Computed properties of Zr8Pt2In3Ga3 (I4/mmm)

This crystal was built from Zr4AuIn3 (P4/mmm) by replacing Au by Pt, then replacing 50% of the In by Ga in an ordered pattern.

We optimised the atoms and lattice with plane-wave r2SCAN in our DFT code, keeping the symmetry. For comparison we relaxed it with the hybrid HSE06 (our DFT code) and PBEsol (our DFT code).

Computing times, on virtual CPUs of a shared AMD EPYC server
Method | k-points | One run
r2SCAN (our DFT code) | 8×8×8 | 2.4 min on 2 CPUs
r2SCAN (VASP) | 8×8×8 | not given
PBEsol (our DFT code) | 8×8×8 | 2 min on 1 CPU
r2SCAN+D3(BJ)+SOC (our DFT code) | 8×8×8 | 4.6 min on 6 CPUs
HSE06 (our DFT code) | 8×8×8 | 87 s on 16 CPUs
One run is the wall time to compute the 16-atom cell from scratch, at fixed geometry with those k-points, plus any analysis of its bands, orbitals and charges, which differs between methods.

HSE06 tends to make a metal's bands too wide and its moments too large, so a GGA is often nearer to measurement. The density of states is a broadened average over interpolated bands, and can be 20% or more from the value at the Fermi level itself.

The crystal is tetragonal (I4/mmm). Its primitive cell in POSCAR format:
Zr8Pt2In3Ga3
1.0
-3.0866 3.0866 0
-3.0866 -3.0866 0
3.0866 0 16.6318
Zr Ga In Pt
8 3 3 2
Direct
0.0572 0.0572 0.1144
0.5572 0.5572 0.1144
0.4428 0.4428 0.8856
0.9428 0.9428 0.8856
0.186 0.186 0.3721
0.686 0.686 0.3721
0.314 0.314 0.6279
0.814 0.814 0.6279
0.25 0.75 0.5
0.621 0.121 0.242
0.879 0.379 0.758
0.75 0.25 0.5
0.1218 0.6218 0.2437
0.3782 0.8782 0.7563
0.0029 0.5029 0.0058
0.4971 0.9971 0.9942

Formation energy (eV/atom): r2SCAN gives −0.610, HSE06 gives −0.611, PBEsol gives −0.583
Volume per atom (Å³): r2SCAN gives 19.81, HSE06 gives 19.77, PBEsol gives 19.20
Bulk modulus (GPa): PBEsol gives 118
Density of states within 0.4 eV of E_F (states/eV per atom): r2SCAN gives 0.63, HSE06 gives 0.52, PBEsol gives 0.68

It has no band gap in r2SCAN, and the states at the Fermi level are mainly Zr d. It has none in HSE06 either. The machine-learned potential SevenNet-l3i5 has no result, as it relaxes the crystal to another structure.

At 0 K, PBEsol finds no imaginary vibration at the zone centre. Its r2SCAN energy of mixing from Zr4PtIn3 and Zr4PtGa3 in the P4/mmm structure is +25 meV/atom.